Magnetic moments of Ca2MgCo9 (R3m)

The starting structure is that of MgLa2Ni9 (R3m), with Ni replaced by Co, and La replaced by Ca.

Method
VASP relaxed the atoms and the lattice in PBE, with PBE PAW potentials (Mg, Ca_pv, Co), a 520 eV cutoff, Gaussian smearing of 0.1 eV and 6×6×6 k-points along the computed cell's own vectors. The spins are collinear and spin–orbit coupling is left out, so no moment has an orbital part. An atom's moment is the part within a sphere round it, so the atoms' moments needn't add up to the cell's. In a test, such moments on V to Ni lay typically 0.2 to 0.4 μB from measured ordered moments. In a test, a search of spin orders like the one below ended with antiparallel spins for three in four known antiferromagnets, and with parallel ones for seven in eight ferromagnets.

Computing times, on virtual CPUs of a shared Intel Xeon server
Method | k-points | Work | Runs | Total CPU time
PBE (VASP) | 6×6×6 | 1 cell of 12 atoms, relaxed | 6 | 24 h
A total includes any relaxation, mostly from another method's geometry, and further runs for band edges, spin states, other properties or references, whose cells and meshes can differ.

The PBE formation energy is against the pure elements, each relaxed by the same method, and has no fitted corrections. In a test on known compounds, such values lay typically 0.05 eV per atom from measured enthalpies, and over 0.18 in one case of ten.

Results
Net spin moment of the 12-atom cell: PBE gives 13.39 μB
Formation energy: PBE gives 0.055 eV/atom
Volume: PBE gives 14.19 Å³ per atom

In PBE the state given has parallel spins, and no gap or one of under 0.1 eV. Its spins started with sizes of 2.5 μB on Co. The crystal was first relaxed from a start with parallel spins, and two other patterns of signs were then tried at that geometry. The first state is the one given. The nearest other had antiparallel spins that cancel, and lay 46 meV per atom of Co above it. An order that wasn't tried may lie lower. The relaxation kept the symmetry of the atoms and their starting spins. Any distortions of under 0.02 Å were then averaged out.

As the formation energy is positive, the crystal is unstable against its elements in this method.

Structure
The crystal is trigonal (R3m). Its 12-atom cell in fractional coordinates:
a, b, c = 4.985, 4.985, 8.42 Å; α, β, γ = 107.22°, 107.22°, 60°
Mg 0.8591 0.8591 0.5772
Ca 0.9981 0.9981 0.9943
Ca 0.143 0.143 0.4289
Co 0.3353 0.3353 0.0058
Co 0.6648 0.6648 0.9945
Co 0.5855 0.0769 0.248
Co 0.5855 0.5855 0.248
Co 0.0769 0.5855 0.248
Co 0.4157 0.9202 0.7516
Co 0.4157 0.4157 0.7516
Co 0.9202 0.4157 0.7516
Co 0.5003 0.5003 0.5008

Spin moments in μB, in the same order of atoms:
PBE: −0.03 −0.16 −0.23 1.68 1.71 1.54 1.54 1.54 1.57 1.57 1.57 1.57